Relaxed structures: MgZn2Te3

One point defect at a time was put into MgZn2Te3: Mg vacancy; Te vacancy (next to 2 Mg and 2 Zn). The perfect cell has 30 atoms. Its lattice was held, and the atoms relaxed.

MgZn2Te3 (Imm2), relaxed in r2SCAN+rVV10:
{"group": "Imm2", "cell": {"a": 4.37, "b": 13.16, "c": 6.224}, "sites": [["Mg", "2b", 0, 0.5, 0.5005], ["Te", "2a", 0, 0, 0.7295], ["Te", "4d", 0, 0.3274, 0.7596], ["Zn", "4d", 0, 0.1689, 0.5005]]}

A neutral Mg vacancy in MgZn2Te3 (Imm2), 30-atom cell, relaxed in r2SCAN:
29
Lattice="6.6121 6.5894 -3.1261 -6.6121 6.5894 -3.1261 0 8.7859 6.2522" pbc="T T T"
Te -2.167 10.984 -4.703
Te 2.167 10.984 -4.703
Zn -2.239 8.858 -3.152
Zn 2.239 8.858 -3.152
Zn -2.213 13.129 -3.172
Zn 2.213 13.129 -3.172
Te 0 4.324 -1.696
Te 0 8.786 -1.688
Te 0 13.256 -1.678
Te 0 17.794 -1.611
Te -4.349 8.792 -1.498
Te 4.349 8.792 -1.498
Mg 0 2.054 -0.042
Mg 0 6.555 -0.009
Zn -4.44 10.993 0.039
Mg 0 11.009 -0.007
Zn 4.44 10.993 0.039
Mg 0 15.51 0.011
Te -2.301 6.574 1.607
Te 2.301 6.574 1.607
Te -2.287 10.978 1.627
Te 2.287 10.978 1.627
Te -2.299 15.388 1.633
Te 2.299 15.388 1.633
Zn -2.174 8.775 3.158
Zn 2.174 8.775 3.158
Zn -2.289 13.179 3.164
Zn 2.289 13.179 3.164
Te 0 8.525 4.621

A neutral Mg vacancy in MgZn2Te3 (Imm2), 30-atom cell, relaxed in PBEsol:
29
Lattice="6.5683 6.5389 -3.1079 -6.5683 6.5389 -3.1079 0 8.7186 6.2158" pbc="T T T"
Te -2.114 10.901 -4.707
Te 2.114 10.901 -4.707
Zn -2.197 13.023 -3.169
Zn 2.197 13.023 -3.169
Zn -2.227 8.803 -3.14
Zn 2.227 8.803 -3.14
Te 0 4.274 -1.696
Te 0 8.717 -1.692
Te 0 13.178 -1.685
Te 0 17.732 -1.581
Te -4.313 8.731 -1.485
Te 4.313 8.731 -1.485
Mg 0 2.006 -0.048
Mg 0 6.496 -0.003
Mg 0 10.936 -0.011
Mg 0 15.422 0.014
Zn -4.416 10.908 0.05
Zn 4.416 10.908 0.05
Te -2.303 6.517 1.602
Te 2.303 6.517 1.602
Te -2.278 10.889 1.63
Te 2.278 10.889 1.63
Te -2.294 15.273 1.634
Te 2.294 15.273 1.634
Zn -2.154 8.699 3.144
Zn 2.154 8.699 3.144
Zn -2.28 13.078 3.154
Zn 2.28 13.078 3.154
Te 0 8.383 4.607

A neutral Mg vacancy in MgZn2Te3 (Imm2), 30-atom cell, relaxed in r2SCAN+rVV10:
29
Lattice="6.5798 6.5547 -3.1119 -6.5798 6.5547 -3.1119 0 8.7396 6.2238" pbc="T T T"
Te -2.123 10.927 -4.707
Te 2.123 10.927 -4.707
Zn -2.199 13.055 -3.169
Zn 2.199 13.055 -3.169
Zn -2.227 8.821 -3.143
Zn 2.227 8.821 -3.143
Te 0 4.292 -1.689
Te 0 8.739 -1.681
Te 0 13.199 -1.673
Te 0 17.736 -1.584
Te -4.326 8.752 -1.491
Te 4.326 8.752 -1.491
Mg 0 2.03 -0.042
Mg 0 6.514 -0.006
Zn -4.422 10.935 0.047
Zn 4.422 10.935 0.047
Mg 0 10.958 -0.009
Mg 0 15.442 0.016
Te -2.297 6.534 1.597
Te 2.297 6.534 1.597
Te -2.275 10.917 1.625
Te 2.275 10.917 1.625
Te -2.29 15.308 1.63
Te 2.29 15.308 1.63
Zn -2.162 8.721 3.146
Zn 2.162 8.721 3.146
Zn -2.284 13.109 3.156
Zn 2.284 13.109 3.156
Te 0 8.447 4.613

A neutral Te vacancy (next to 2 Mg and 2 Zn) in MgZn2Te3 (Imm2), 30-atom cell, relaxed in r2SCAN:
29
Lattice="6.6121 6.5894 -3.1261 -6.6121 6.5894 -3.1261 0 8.7859 6.2522" pbc="T T T"
Te 2.263 10.898 -4.621
Te -2.263 11.132 -4.487
Zn -2.203 8.839 -3.215
Zn 2.254 8.681 -3.028
Zn -1.663 13.174 -2.31
Te -0.026 4.44 -1.666
Te -0.025 8.923 -1.663
Te -0.097 17.433 -1.651
Te -4.352 8.831 -1.547
Te 4.336 8.622 -1.341
Zn -3.91 6.588 -0.345
Mg -0.171 11.356 -0.239
Mg -0.209 15.014 -0.225
Mg -0.112 2.209 0.031
Mg 0.047 6.673 0.008
Zn 4.283 10.898 -0.01
Mg -0.096 19.689 0.037
Zn -4.47 11.026 0.063
Te 2.121 15.342 1.541
Te -2.305 11.007 1.596
Te 2.128 11.07 1.556
Te -2.355 15.392 1.573
Te -2.272 6.586 1.652
Te 2.295 6.6 1.665
Zn 2.096 8.829 3.096
Zn -2.249 13.202 3.102
Zn -2.308 8.826 3.156
Zn 2.273 13.219 3.181
Te -0.088 8.761 4.607

A neutral Te vacancy (next to 2 Mg and 2 Zn) in MgZn2Te3 (Imm2), 30-atom cell, relaxed in PBEsol:
29
Lattice="6.5683 6.5389 -3.1079 -6.5683 6.5389 -3.1079 0 8.7186 6.2158" pbc="T T T"
Te 2.27 10.799 -4.578
Te -2.252 11.063 -4.438
Zn -2.176 8.767 -3.185
Zn 2.234 8.596 -3.007
Zn -1.711 13.07 -2.402
Te -0.024 4.414 -1.666
Te -0.019 8.878 -1.649
Te -0.092 17.275 -1.639
Te -4.306 8.768 -1.532
Te 4.301 8.542 -1.309
Zn -3.891 6.534 -0.321
Mg -0.179 11.349 -0.288
Mg -0.225 14.813 -0.283
Mg -0.108 2.192 0.037
Mg 0.042 6.633 0.019
Zn 4.253 10.816 0.016
Zn -4.431 10.935 0.075
Mg -0.083 19.522 0.051
Te 2.096 15.226 1.527
Te -2.276 10.923 1.587
Te 2.107 10.995 1.555
Te -2.331 15.283 1.559
Te -2.262 6.532 1.67
Te 2.291 6.551 1.67
Zn -2.294 8.764 3.148
Zn 2.09 8.778 3.083
Zn -2.233 13.107 3.076
Zn 2.259 13.132 3.161
Te -0.082 8.684 4.578

A neutral Te vacancy (next to 2 Mg and 2 Zn) in MgZn2Te3 (Imm2), 30-atom cell, relaxed in r2SCAN+rVV10:
29
Lattice="6.5798 6.5547 -3.1119 -6.5798 6.5547 -3.1119 0 8.7396 6.2238" pbc="T T T"
Te 2.256 10.831 -4.59
Te -2.251 11.082 -4.455
Zn -2.188 8.787 -3.193
Zn 2.237 8.62 -3.011
Zn -1.665 13.103 -2.357
Te -0.027 4.423 -1.657
Te -0.025 8.885 -1.645
Te -0.094 17.333 -1.638
Te -4.331 8.786 -1.536
Te 4.315 8.568 -1.326
Zn -3.911 6.55 -0.327
Mg -0.167 11.339 -0.268
Mg -0.211 14.892 -0.26
Mg -0.11 2.199 0.032
Mg 0.044 6.643 0.019
Zn 4.261 10.842 0.003
Mg -0.09 19.577 0.044
Zn -4.443 10.969 0.068
Te 2.101 15.261 1.528
Te -2.28 10.95 1.585
Te 2.111 11.017 1.552
Te -2.335 15.316 1.559
Te -2.267 6.55 1.656
Te 2.293 6.567 1.657
Zn -2.296 8.784 3.146
Zn 2.089 8.789 3.082
Zn -2.24 13.136 3.084
Zn 2.262 13.157 3.169
Te -0.085 8.709 4.59
